Relaxed structures: AgAlTe2

In AgAlTe2, a fraction x of the Ag atoms was replaced by Li. Every composition used one cell of 12 atoms with 3 of these sites, and the atoms and the lattice relaxed.

AgAlTe2 (P3m1), relaxed in HSE06 (our DFT code):
{"group": "P3m1", "cell": {"a": 4.059, "c": 7.541}, "sites": [["Ag", "1a", 0, 0, 0.9894], ["Al", "1b", "1/3", "2/3", 0.5388], ["Te", "1a", 0, 0, 0.3493], ["Te", "1c", "2/3", "1/3", 0.7575]]}

AgAlTe2 (P3m1), relaxed in WC (GPAW):
{"group": "P3m1", "cell": {"a": 4.032, "c": 7.418}, "sites": [["Ag", "1a", 0, 0, 0.9854], ["Al", "1c", "2/3", "1/3", 0.5387], ["Te", "1a", 0, 0, 0.3445], ["Te", "1b", "1/3", "2/3", 0.7664]]}

AgAlTe2 (P3m1), relaxed in vdW-DF3-opt1 (Quantum ESPRESSO):
{"group": "P3m1", "cell": {"a": 4.047, "c": 7.502}, "sites": [["Ag", "1a", 0, 0, 0.0137], ["Al", "1b", "1/3", "2/3", 0.4615], ["Te", "1a", 0, 0, 0.6545], ["Te", "1c", "2/3", "1/3", 0.2352]]}

AgAlTe2 (P3m1), relaxed in LAK (VASP):
{"group": "P3m1", "cell": {"a": 4.134, "c": 7.682}, "sites": [["Ag", "1a", 0, 0, 0.0085], ["Al", "1b", "1/3", "2/3", 0.4618], ["Te", "1a", 0, 0, 0.6489], ["Te", "1c", "2/3", "1/3", 0.2458]]}

AgAlTe2 (P3m1), relaxed in LC-ωPBE (VASP):
{"group": "P3m1", "cell": {"a": 3.967, "c": 7.498}, "sites": [["Ag", "1a", 0, 0, 0.0086], ["Al", "1b", "1/3", "2/3", 0.4614], ["Te", "1a", 0, 0, 0.6515], ["Te", "1c", "2/3", "1/3", 0.2434]]}

LiAg2Al3Te6 (P31m), relaxed in PBEsol (VASP):
{"group": "P31m", "cell": {"a": 6.986, "c": 7.427}, "sites": [["Ag", "2b", "1/3", "2/3", 0.9878], ["Al", "3c", 0, 0.6688, 0.54], ["Li", "1a", 0, 0, 0.976], ["Te", "1a", 0, 0, 0.3443], ["Te", "2b", "1/3", "2/3", 0.3466], ["Te", "3c", 0, 0.3377, 0.7653]]}

LiAg2Al3Te6 (P31m), relaxed in r2SCAN (our DFT code):
{"group": "P31m", "cell": {"a": 7.053, "c": 7.505}, "sites": [["Ag", "2b", "1/3", "2/3", 0.9898], ["Al", "3c", 0, 0.3306, 0.5394], ["Li", "1a", 0, 0, 0.9758], ["Te", "1a", 0, 0, 0.3445], ["Te", "2b", "1/3", "2/3", 0.3494], ["Te", "3c", 0, 0.6644, 0.7627]]}

LiAg2Al3Te6 (P31m), relaxed in WC (GPAW):
{"group": "P31m", "cell": {"a": 6.982, "c": 7.432}, "sites": [["Ag", "2b", "1/3", "2/3", 0.0121], ["Al", "3c", 0, 0.3315, 0.4602], ["Li", "1a", 0, 0, 0.0232], ["Te", "1a", 0, 0, 0.6549], ["Te", "2b", "1/3", "2/3", 0.6538], ["Te", "3c", 0, 0.6617, 0.2349]]}

LiAg2Al3Te6 (P31m), relaxed in vdW-DF3-opt1 (Quantum ESPRESSO):
{"group": "P31m", "cell": {"a": 7.016, "c": 7.478}, "sites": [["Ag", "2b", "1/3", "2/3", 0.9888], ["Al", "3c", 0, 0.3303, 0.5395], ["Li", "1a", 0, 0, 0.976], ["Te", "1a", 0, 0, 0.3423], ["Te", "2b", "1/3", "2/3", 0.3483], ["Te", "3c", 0, 0.664, 0.7647]]}

LiAg2Al3Te6 (P31m), relaxed in LC-ωPBE (VASP):
{"group": "P31m", "cell": {"a": 6.877, "c": 7.466}, "sites": [["Ag", "2b", "1/3", "2/3", 0.9926], ["Al", "3c", 0, 0.6686, 0.5396], ["Li", "1a", 0, 0, 0.9784], ["Te", "1a", 0, 0, 0.3454], ["Te", "2b", "1/3", "2/3", 0.3502], ["Te", "3c", 0, 0.3351, 0.7589]]}

Li2AgAl3Te6 (P31m), relaxed in PBEsol (VASP):
{"group": "P31m", "cell": {"a": 6.978, "c": 7.429}, "sites": [["Ag", "1a", 0, 0, 0.0101], ["Al", "3c", 0, 0.6648, 0.4589], ["Li", "2b", "1/3", "2/3", 0.0226], ["Te", "1a", 0, 0, 0.652], ["Te", "2b", "1/3", "2/3", 0.6546], ["Te", "3c", 0, 0.3293, 0.234]]}

Li2AgAl3Te6 (P31m), relaxed in r2SCAN (our DFT code):
{"group": "P31m", "cell": {"a": 7.05, "c": 7.475}, "sites": [["Ag", "1a", 0, 0, 0.0083], ["Al", "3c", 0, 0.3361, 0.4595], ["Li", "2b", "1/3", "2/3", 0.0233], ["Te", "1a", 0, 0, 0.6483], ["Te", "2b", "1/3", "2/3", 0.6542], ["Te", "3c", 0, 0.6686, 0.235]]}

Li2AgAl3Te6 (P31m), relaxed in LAK (VASP):
{"group": "P31m", "cell": {"a": 7.147, "c": 7.559}, "sites": [["Ag", "1a", 0, 0, 0.9981], ["Al", "3c", 0, 0.3385, 0.5405], ["Li", "2b", "1/3", "2/3", 0.9733], ["Te", "1a", 0, 0, 0.3588], ["Te", "2b", "1/3", "2/3", 0.3462], ["Te", "3c", 0, 0.6663, 0.7626]]}

Li2AgAl3Te6 (P31m), relaxed in LC-ωPBE (VASP):
{"group": "P31m", "cell": {"a": 6.886, "c": 7.417}, "sites": [["Ag", "1a", 0, 0, 0.9937], ["Al", "3c", 0, 0.3352, 0.5406], ["Li", "2b", "1/3", "2/3", 0.979], ["Te", "1a", 0, 0, 0.3523], ["Te", "2b", "1/3", "2/3", 0.3466], ["Te", "3c", 0, 0.6681, 0.762]]}

LiAlTe2 (P3m1), relaxed in HSE06 (our DFT code):
{"group": "P3m1", "cell": {"a": 4.047, "c": 7.4}, "sites": [["Al", "1b", "1/3", "2/3", 0.4581], ["Li", "1a", 0, 0, 0.0219], ["Te", "1a", 0, 0, 0.6521], ["Te", "1c", "2/3", "1/3", 0.2328]]}

LiAlTe2 (P3m1), relaxed in PBEsol (VASP):
{"group": "P3m1", "cell": {"a": 4.027, "c": 7.403}, "sites": [["Al", "1b", "1/3", "2/3", 0.5425], ["Li", "1a", 0, 0, 0.9784], ["Te", "1a", 0, 0, 0.3462], ["Te", "1c", "2/3", "1/3", 0.7678]]}

LiAlTe2 (P3m1), relaxed in vdW-DF3-opt1 (Quantum ESPRESSO):
{"group": "P3m1", "cell": {"a": 4.048, "c": 7.395}, "sites": [["Al", "1b", "1/3", "2/3", 0.5419], ["Li", "1a", 0, 0, 0.9779], ["Te", "1a", 0, 0, 0.3453], ["Te", "1c", "2/3", "1/3", 0.7699]]}

LiAlTe2 (P3m1), relaxed in LC-ωPBE (VASP):
{"group": "P3m1", "cell": {"a": 3.978, "c": 7.344}, "sites": [["Al", "1b", "1/3", "2/3", 0.4581], ["Li", "1a", 0, 0, 0.0206], ["Te", "1a", 0, 0, 0.6523], ["Te", "1c", "2/3", "1/3", 0.234]]}

LiAlTe2 (P3m1), relaxed in WC (SIESTA):
{"group": "P3m1", "cell": {"a": 4.054, "c": 7.488}, "sites": [["Al", "1c", "2/3", "1/3", 0.542], ["Li", "1a", 0, 0, 0.9804], ["Te", "1a", 0, 0, 0.347], ["Te", "1b", "1/3", "2/3", 0.7656]]}
